Relaxed structures: Sc2InN3

In Sc2InN3, every Sc atom was replaced by Al or Y. Each began in the structure of Sc2InN3, and the atoms and the lattice relaxed within its symmetry.

Al2InN3 (Immm), held on the lattice of Sc2InN3, relaxed in PBE (VASP):
{"group": "Immm", "cell": {"a": 3.253, "b": 4.588, "c": 9.687}, "sites": [["Al", "4i", 0, 0, 0.3246], ["In", "2a", 0, 0, 0], ["N", "2d", 0, 0.5, 0], ["N", "4j", 0, 0.5, 0.3121]]}
